Computed properties of Sr2CdReO6 (Fm-3m)

Sr2CdReO6 was built from Ba2ZnReO6 (Fm-3m) by replacing Ba by Sr, then replacing Zn by Cd.

How was it computed?
PBE: plane-wave DFT (VASP), gave the structure
SevenNet-l3i5: machine-learned potential, relaxed for itself

Computing times, on virtual CPUs of a shared server
Method | k-points | One run
PBE (VASP) | 6×6×6 | not given
r2SCAN (GPAW) | 6×6×6 | 3.8 min on 8 CPUs
SevenNet-l3i5 | n/a | 1.2 s on 1 CPU
One run is the wall time to compute the 10-atom cell from scratch, at fixed geometry with those k-points, plus any analysis of its bands, orbitals and charges, which differs between methods.

A machine-learned potential finds that this structure, once disturbed, distorts and gains at least 80 meV per atom. PBE often misses the gap of magnetic compounds like this one. The spins were started parallel, and another order may lie lower.

Where are the atoms?
data_Sr2CdReO6
_symmetry_space_group_name_H-M 'Fm-3m'
_symmetry_Int_Tables_number 225
_cell_length_a 8.313
_cell_length_b 8.313
_cell_length_c 8.313
_cell_angle_alpha 90
_cell_angle_beta 90
_cell_angle_gamma 90
loop_
_atom_site_label
_atom_site_fract_x
_atom_site_fract_y
_atom_site_fract_z
O1 0 0 0.2682
Cd1 0 0 0
Sr1 0.25 0.25 0.25
Re1 0 0 0.5

Cd has 6 O at 2.23 Å; Re has 6 O at 1.93 Å.

What is known of its stability?
At 0 K, SevenNet-l3i5 finds it unstable, with imaginary vibration at the zone centre (down to 174i cm⁻¹).

What does the calculation predict?
Method | Formation energy (eV/atom) | Spin moment per atom (μB) | Volume per atom (Å³) | Bulk modulus (GPa)
PBE | −2.000 | 0.10 | 14.36 | n/a
SevenNet-l3i5 | n/a | n/a | 14.39 | 126

It has no band gap in PBE.